Relaxed structures: GaAlN2

A uniaxial stress strained GaAlN2 along [0001]. Positive strain is tensile. The atoms and the rest of the lattice relaxed, so that the only stress is the imposed one.

GaAlN2 (P3m1), +1% uniaxial strain along [0001], relaxed in PBEsol (VASP):
{"group": "P3m1", "cell": {"a": 3.14, "c": 5.146}, "sites": [["Al", "1b", "1/3", "2/3", 0.9919], ["Ga", "1a", 0, 0, 0.4897], ["N", "1a", 0, 0, 0.1069], ["N", "1b", "1/3", "2/3", 0.6213]]}

GaAlN2 (P3m1), +2% uniaxial strain along [0001], relaxed in PBEsol (VASP):
{"group": "P3m1", "cell": {"a": 3.135, "c": 5.197}, "sites": [["Al", "1b", "1/3", "2/3", 0.9911], ["Ga", "1a", 0, 0, 0.4888], ["N", "1a", 0, 0, 0.1078], ["N", "1b", "1/3", "2/3", 0.6222]]}

GaAlN2 (P3m1), +3% uniaxial strain along [0001], relaxed in PBEsol (VASP):
{"group": "P3m1", "cell": {"a": 3.13, "c": 5.248}, "sites": [["Al", "1b", "1/3", "2/3", 0.9903], ["Ga", "1a", 0, 0, 0.488], ["N", "1a", 0, 0, 0.1085], ["N", "1b", "1/3", "2/3", 0.623]]}

GaAlN2 (P3m1), +3% uniaxial strain along [0001], other dimensions held, relaxed in PBEsol (VASP):
{"group": "P3m1", "cell": {"a": 3.146, "c": 5.248}, "sites": [["Al", "1b", "1/3", "2/3", 0.9907], ["Ga", "1a", 0, 0, 0.4886], ["N", "1a", 0, 0, 0.1081], ["N", "1b", "1/3", "2/3", 0.6225]]}
